Relaxed structures: CdIn15P8As6Sb2

A second Cd atom was put on In sites at different distances from the first, in Cd-doped In8P4As3Sb. All runs used one cell of 32 atoms, in which the atoms and the lattice relaxed.

CdIn15P8As6Sb2 (P1), relaxed in r2SCAN:
32
Lattice="0.6802 4.2449 -7.4154 -0.6805 4.2408 7.413 14.125 2.1208 -0.0451" pbc="T T T"
In 1.357 4.245 -4.868
P 3.917 4.245 -4.658
In 12.017 4.245 -3.923
P 0.434 2.127 -3.682
P 0.418 6.362 -3.688
In 8.177 6.401 -3.091
As 10.865 6.355 -2.847
In 4.578 4.243 -2.173
As 7.206 4.243 -1.909
As 7.205 8.487 -1.864
In 1.047 2.122 -1.164
In 1.042 6.365 -1.167
As 3.655 2.115 -0.915
As 3.651 6.372 -0.918
In 11.712 2.092 -0.373
In 11.708 6.392 -0.377
P 0.098 4.241 -0.004
P 0.103 8.488 -0.002
In 7.598 4.242 0.714
Cd 7.57 8.484 0.734
Sb 10.43 4.243 0.892
Sb 10.378 8.486 0.892
In 4.235 2.135 1.687
In 4.231 6.349 1.686
P 6.774 2.129 1.873
P 6.771 6.355 1.872
In 0.651 4.241 2.547
P 3.2 4.241 2.758
In 11.313 4.239 3.526
In 7.5 6.326 4.323
As 10.19 6.373 4.568
In 3.925 4.241 5.223

CdIn15P8As6Sb2 (P1), relaxed in PBEsol:
32
Lattice="0.6779 4.2225 -7.3798 -0.6783 4.2181 7.3772 14.0539 2.1095 -0.0471" pbc="T T T"
P 7.422 6.333 -5.518
In 1.35 4.223 -4.847
P 3.898 4.223 -4.637
In 11.963 4.223 -3.913
P 0.437 2.116 -3.665
P 0.42 6.328 -3.671
In 8.138 6.37 -3.078
As 10.809 6.32 -2.84
In 4.554 4.22 -2.165
As 7.172 4.22 -1.9
As 7.174 8.442 -1.84
In 1.038 2.11 -1.158
In 1.035 6.331 -1.162
As 3.638 2.103 -0.908
As 3.636 6.339 -0.911
In 11.651 2.076 -0.373
In 11.648 6.363 -0.377
P 0.098 4.219 -0.004
P 0.102 8.442 -0.002
In 7.558 4.22 0.712
Cd 7.527 8.439 0.738
Sb 10.373 4.22 0.88
Sb 10.308 8.44 0.885
In 4.215 2.124 1.682
In 4.211 6.315 1.681
P 6.741 6.328 1.861
In 0.646 4.218 2.532
P 3.184 4.218 2.743
In 11.259 4.216 3.5
In 7.464 6.289 4.301
As 10.138 6.34 4.539
In 3.906 4.219 5.194

CdIn7P4As3Sb (P1), close pair, relaxed in r2SCAN:
32
Lattice="0.6775 4.2379 -7.3708 -0.6705 4.2484 7.3775 14.1793 2.133 -0.0257" pbc="T T T"
In 1.378 4.229 -4.829
P 3.915 4.239 -4.638
In 12.051 4.254 -3.876
P 0.4 2.122 -3.669
P 0.426 6.36 -3.671
In 8.226 6.398 -3.068
As 10.909 6.372 -2.803
In 4.565 4.212 -2.176
As 7.208 4.254 -1.883
In 1.084 2.118 -1.17
In 1.069 6.369 -1.157
As 3.671 2.115 -0.873
As 3.679 6.368 -0.911
In 11.781 2.107 -0.345
In 11.811 6.405 -0.345
P 0.132 4.24 -0.003
P 0.118 8.492 0
In 7.631 4.238 0.739
Cd 7.602 8.502 0.759
Sb 10.474 4.267 0.887
Sb 10.415 8.487 0.889
Cd 4.268 2.134 1.729
In 4.22 6.354 1.71
P 6.804 2.14 1.882
P 6.778 6.362 1.874
In 0.687 4.258 2.549
P 3.217 4.242 2.741
In 11.385 4.257 3.52
In 7.529 6.348 4.322
As 10.222 6.379 4.561
In 3.916 4.279 5.188
As 6.529 4.247 5.522

CdIn7P4As3Sb (P1), close pair, relaxed in PBEsol:
32
Lattice="0.6744 4.2138 -7.329 -0.6682 4.2235 7.3352 14.1111 2.1196 -0.0267" pbc="T T T"
P 7.435 6.332 -5.461
In 1.373 4.205 -4.805
P 3.9 4.224 -4.619
In 12.001 4.229 -3.862
P 0.429 6.323 -3.651
P 0.405 2.11 -3.649
In 8.184 6.363 -3.054
As 10.852 6.334 -2.794
In 4.539 4.183 -2.167
As 7.17 4.229 -1.874
As 7.173 8.435 -1.823
In 1.081 2.106 -1.163
In 1.065 6.333 -1.151
As 3.667 6.333 -0.905
As 3.659 2.102 -0.849
In 11.723 2.09 -0.344
In 11.756 6.37 -0.344
P 0.134 4.215 -0.003
P 0.117 8.443 -0.001
In 7.588 4.211 0.737
Cd 7.561 8.452 0.763
Sb 10.415 4.242 0.875
Sb 10.347 8.435 0.879
Cd 4.248 2.123 1.729
In 4.2 6.318 1.704
P 6.747 6.332 1.861
In 0.685 4.233 2.533
P 3.206 4.21 2.72
In 11.336 4.231 3.493
In 7.492 6.307 4.296
As 10.169 6.342 4.527
In 3.897 4.258 5.155

CdIn7P4As3Sb (P1), middle pair, relaxed in r2SCAN:
32
Lattice="0.6727 4.2476 -7.3474 -0.6717 4.2466 7.3469 14.1926 2.1251 -0.0225" pbc="T T T"
In 1.365 4.243 -4.825
P 3.931 4.257 -4.622
Cd 12.149 4.25 -3.792
P 0.401 6.368 -3.674
In 8.226 6.416 -3.034
As 10.889 6.36 -2.829
In 4.597 4.247 -2.148
As 7.226 4.249 -1.883
As 7.209 8.494 -1.825
In 1.056 2.125 -1.178
In 1.031 6.37 -1.166
As 3.665 2.122 -0.897
As 3.645 6.373 -0.908
In 11.77 2.086 -0.357
In 11.769 6.41 -0.36
P 0.093 4.241 -0.019
In 7.645 4.25 0.725
Cd 7.633 8.49 0.761
Sb 10.482 4.25 0.887
Sb 10.424 8.495 0.946
In 4.276 2.138 1.683
In 4.249 6.355 1.681
P 6.812 2.135 1.873
P 6.792 6.359 1.873
In 0.668 4.253 2.524
P 3.224 4.237 2.733
In 11.364 4.247 3.526
P -0.208 6.376 3.674
In 7.55 6.327 4.311
As 10.217 6.384 4.518
In 3.936 4.246 5.192
P -0.575 4.255 7.328

CdIn7P4As3Sb (P1), middle pair, relaxed in PBEsol:
32
Lattice="0.6679 4.2236 -7.3071 -0.6668 4.2224 7.3065 14.1242 2.1132 -0.0192" pbc="T T T"
P 7.453 6.339 -5.445
In 1.355 4.22 -4.801
P 3.908 4.233 -4.598
Cd 12.104 4.226 -3.773
P 0.399 6.332 -3.655
In 8.19 6.381 -3.017
As 10.839 6.31 -2.823
In 4.572 4.223 -2.138
As 7.192 4.225 -1.872
As 7.181 8.447 -1.798
In 1.047 2.113 -1.168
In 1.024 6.335 -1.159
As 3.648 2.109 -0.888
As 3.628 6.338 -0.9
In 11.705 2.065 -0.354
In 11.707 6.384 -0.356
P 0.089 4.218 -0.018
In 7.608 4.226 0.725
Cd 7.597 8.441 0.766
Sb 10.427 4.227 0.88
Sb 10.361 8.446 0.963
In 4.259 2.126 1.679
In 4.23 6.319 1.676
P 6.762 6.33 1.862
In 0.664 4.228 2.509
P 3.208 4.213 2.717
In 11.311 4.223 3.508
P -0.206 6.34 3.654
In 7.519 6.289 4.287
As 10.172 6.362 4.483
In 3.923 4.223 5.161
P -0.576 4.229 7.288

CdIn7P4As3Sb (P1), far pair, relaxed in r2SCAN:
32
Lattice="0.6814 4.2223 -7.3794 -0.6754 4.247 7.3942 14.1805 2.1271 -0.032" pbc="T T T"
In 1.381 4.227 -4.852
P 3.916 4.229 -4.646
In 12.083 4.243 -3.884
P 0.438 2.116 -3.664
P 0.442 6.339 -3.658
In 8.225 6.368 -3.051
As 10.918 6.352 -2.818
Cd 4.613 4.235 -2.205
As 7.223 4.236 -1.892
In 1.069 2.106 -1.143
In 1.072 6.361 -1.135
As 3.664 2.14 -0.907
As 3.666 6.327 -0.901
In 11.751 2.102 -0.355
In 11.779 6.388 -0.343
P 0.108 4.231 0.007
P 0.08 8.469 0.009
In 7.627 4.244 0.713
Cd 7.593 8.478 0.755
Sb 10.464 4.246 0.912
Sb 10.406 8.469 0.912
In 4.232 2.119 1.679
In 4.23 6.365 1.685
P 6.783 2.137 1.88
P 6.78 6.346 1.885
In 0.68 4.24 2.553
P 3.23 4.24 2.77
In 11.404 4.248 3.532
In 7.546 6.355 4.332
As 10.237 6.366 4.558
In 3.92 4.246 5.251
As 6.538 4.248 5.526

CdIn7P4As3Sb (P1), far pair, relaxed in PBEsol:
32
Lattice="0.6785 4.1981 -7.3369 -0.6718 4.2242 7.3525 14.1116 2.1165 -0.0315" pbc="T T T"
P 7.431 6.318 -5.468
In 1.376 4.204 -4.827
P 3.899 4.205 -4.615
In 12.033 4.22 -3.867
P 0.443 2.104 -3.643
P 0.445 6.303 -3.637
In 8.185 6.334 -3.031
As 10.862 6.316 -2.806
Cd 4.587 4.211 -2.199
As 7.174 4.213 -1.882
As 7.187 8.424 -1.825
In 1.066 2.094 -1.135
In 1.07 6.326 -1.127
As 3.653 2.139 -0.905
As 3.657 6.281 -0.898
In 11.693 2.087 -0.351
In 11.723 6.357 -0.34
P 0.11 4.208 0.007
P 0.082 8.422 0.009
In 7.587 4.221 0.712
Cd 7.551 8.432 0.761
Sb 10.407 4.224 0.903
Sb 10.337 8.422 0.907
In 4.213 2.108 1.672
In 4.211 6.33 1.678
P 6.749 6.319 1.874
In 0.678 4.217 2.537
P 3.217 4.217 2.756
In 11.354 4.226 3.508
In 7.51 6.319 4.309
As 10.184 6.334 4.527
In 3.9 4.224 5.224
